Relaxed structures: MgFe6Ge6

One point defect at a time was put into MgFe6Ge6: Ge vacancy (site 2 of 3); Fe-on-Ge antisite (site 2 of 3). The perfect cell has 39 atoms. Its lattice was held, and the atoms relaxed.

MgFe6Ge6 (P6/mmm), spin-polarized, relaxed in r2SCAN:
{"group": "P6/mmm", "cell": {"a": 5.049, "c": 8.182}, "sites": [["Fe", "6i", 0, 0.5, 0.2494], ["Ge", "2c", "1/3", "2/3", 0], ["Ge", "2d", "1/3", "2/3", 0.5], ["Ge", "2e", 0, 0, 0.3425], ["Mg", "1a", 0, 0, 0]]}

A neutral Ge vacancy (site 2 of 3) in MgFe6Ge6 (P6/mmm), 39-atom cell, spin-polarized, relaxed in r2SCAN:
{"group": "P-62m", "cell": {"a": 8.746, "c": 8.182}, "sites": [["Fe", "6i", 0, 0.1671, 0.249], ["Fe", "12l", 0.1655, 0.5023, 0.2501], ["Ge", "1a", 0, 0, 0], ["Ge", "2c", "1/3", "2/3", 0], ["Ge", "2d", "1/3", "2/3", 0.5], ["Ge", "3f", 0, 0.3368, 0], ["Ge", "3g", 0, 0.3229, 0.5], ["Ge", "6i", 0, 0.6726, 0.345], ["Mg", "3f", 0, 0.6683, 0]]}

A neutral Ge vacancy (site 2 of 3) in MgFe6Ge6 (P6/mmm), 39-atom cell, spin-polarized, relaxed in PBEsol:
{"group": "P-62m", "cell": {"a": 8.595, "c": 7.885}, "sites": [["Fe", "6i", 0, 0.1644, 0.2467], ["Fe", "12l", 0.1649, 0.5011, 0.25], ["Ge", "1a", 0, 0, 0], ["Ge", "2c", "1/3", "2/3", 0], ["Ge", "2d", "1/3", "2/3", 0.5], ["Ge", "3f", 0, 0.3336, 0], ["Ge", "3g", 0, 0.3195, 0.5], ["Ge", "6i", 0, 0.6729, 0.3418], ["Mg", "3f", 0, 0.6667, 0]]}

A neutral Fe-on-Ge antisite (site 2 of 3) in MgFe6Ge6 (P6/mmm), 39-atom cell, spin-polarized, relaxed in r2SCAN:
{"group": "P-62m", "cell": {"a": 8.746, "c": 8.182}, "sites": [["Fe", "1b", 0, 0, 0.5], ["Fe", "6i", 0, 0.1673, 0.2451], ["Fe", "12l", 0.1661, 0.5016, 0.25], ["Ge", "1a", 0, 0, 0], ["Ge", "2c", "1/3", "2/3", 0], ["Ge", "2d", "1/3", "2/3", 0.5], ["Ge", "3f", 0, 0.337, 0], ["Ge", "3g", 0, 0.3209, 0.5], ["Ge", "6i", 0, 0.6716, 0.3433], ["Mg", "3f", 0, 0.6686, 0]]}

A neutral Fe-on-Ge antisite (site 2 of 3) in MgFe6Ge6 (P6/mmm), 39-atom cell, spin-polarized, relaxed in PBEsol:
{"group": "P-62m", "cell": {"a": 8.595, "c": 7.885}, "sites": [["Fe", "1b", 0, 0, 0.5], ["Fe", "6i", 0, 0.1669, 0.2438], ["Fe", "12l", 0.1655, 0.5011, 0.2507], ["Ge", "1a", 0, 0, 0], ["Ge", "2c", "1/3", "2/3", 0], ["Ge", "2d", "1/3", "2/3", 0.5], ["Ge", "3f", 0, 0.3366, 0], ["Ge", "3g", 0, 0.3199, 0.5], ["Ge", "6i", 0, 0.672, 0.3409], ["Mg", "3f", 0, 0.6692, 0]]}
